Cu2ZrSeS2 (Cm)

Cu2ZrSeS2 was modelled from Cu2ZrS3 (C2/m) by replacing 33.3% of the S by Se in an ordered pattern.

HSE06: hybrid DFT, gave the structure
r2SCAN: meta-GGA DFT, relaxed for itself
PET-OMAD-S+D3(BJ): machine-learned potential, relaxed for itself
PBEsol: plane-wave DFT, relaxed for itself

Computing times, on virtual CPUs of a shared AMD EPYC server
Method | k-points | One run
HSE06 | 4×3×4 | 2.2 min on 2 CPUs
PBEsol | 7×4×7 | 2.1 min on 1 CPU
r2SCAN | 7×4×7 | 3.1 min on 1 CPU
PET-OMAD-S+D3(BJ) | n/a | under 1 s on 1 CPU
One run is the wall time to compute the 12-atom cell from scratch, at fixed geometry with those k-points, plus any analysis of its bands, orbitals and charges, which differs between methods. Semilocal runs correct the energies, forces and stresses of HSE06 for a coarse k-mesh, and a single run's time leaves them out.

The formation energy's elemental references include the S8 molecule. The HSE06 k-mesh is coarse, which can put its gap about 0.05 eV off.

The crystal is monoclinic (Cm). Its primitive cell in POSCAR format:
Cu2ZrSeS2
1.0
0 3.8085 0
-0.6924 0 6.7287
9.3391 -1.9043 0.0682
S Se Cu Zr
4 2 4 2
Direct
0.0881 0.8526 0.1762
0.9144 0.1396 0.8289
0.7573 0.7857 0.5147
0.583 0.3379 0.1661
0.2453 0.2192 0.4905
0.4188 0.6332 0.8376
0.0425 0.173 0.0849
0.9605 0.8291 0.9211
0.2898 0.5611 0.5795
0.6984 0.4747 0.3968
0.3535 0.9497 0.707
0.6483 0.0442 0.2966

Property | HSE06 | r2SCAN | PET-OMAD-S+D3(BJ) | PBEsol
Band gap (eV) | 1.37 | 0.64 | n/a | 0.31
Formation energy (eV/atom) | −1.008 | −0.998 | −0.888 | −0.870
Volume per atom (Å³) | 19.96 | 19.66 | 17.79 | 18.88
Bulk modulus (GPa) | n/a | n/a | 67 | 59
Harmonic-mean electron mass (m_e) | n/a | 0.845 | n/a | 0.841
Harmonic-mean hole mass (m_e) | n/a | n/a | n/a | 0.53
Shear modulus (GPa) | n/a | n/a | 27 | 23

In HSE06 the gap is nearly direct.

At 0 K, HSE06 finds no imaginary vibration at the zone centre.